Relaxed structures: Rb2SnF6

Films of Rb2SnF6 with (10-10) faces were cut to different thicknesses. Each has the bulk's composition, and bare surfaces. Indices refer to the conventional cell of the ordered crystal (P-3m1). The in-plane lattice was held at the bulk's, and all atoms relaxed.

The (10-10) surface of Rb2SnF6 (P-3m1), 10.7 Å film, relaxed in PBE (GPAW):
18
Lattice="6.1812 0 0 0 4.9545 0 0 0 21.9215" pbc="T T F"
F 3.091 3.949 6.617
Rb 0 3.454 6.78
F 1.576 1.176 7.494
F 4.606 1.176 7.494
Sn 3.091 0.117 8.249
F 1.662 3.949 9.123
F 4.519 3.949 9.123
F 3.091 1.194 9.94
Rb 0 1.443 10.166
Rb 3.091 3.511 11.755
F 0 3.761 11.982
F 1.429 1.005 12.798
F 4.753 1.005 12.798
Sn 0 4.838 13.672
F 1.515 3.779 14.427
F 4.666 3.779 14.427
Rb 3.091 1.501 15.141
F 0 1.005 15.304
